Relaxed structures: YScIn2N4

The Sc and Y atoms of YScIn2N4 were arranged in different patterns on the sites that they share. All patterns used one cell of 16 atoms with 4 of these sites, and the atoms and the lattice relaxed.

YScIn2N4 (R-3m), R-3m order with 0% unlike pairs, relaxed in PBEsol (VASP):
{"group": "R-3m", "cell": {"a": 3.314, "c": 63.815}, "sites": [["In", "6c", 0, 0, 0.06], ["In", "6c", 0, 0, 0.4353], ["N", "3a", 0, 0, 0], ["N", "3b", 0, 0, 0.5], ["N", "6c", 0, 0, 0.1229], ["N", "6c", 0, 0, 0.2524], ["N", "6c", 0, 0, 0.3722], ["Sc", "6c", 0, 0, 0.3134], ["Y", "6c", 0, 0, 0.1891]]}
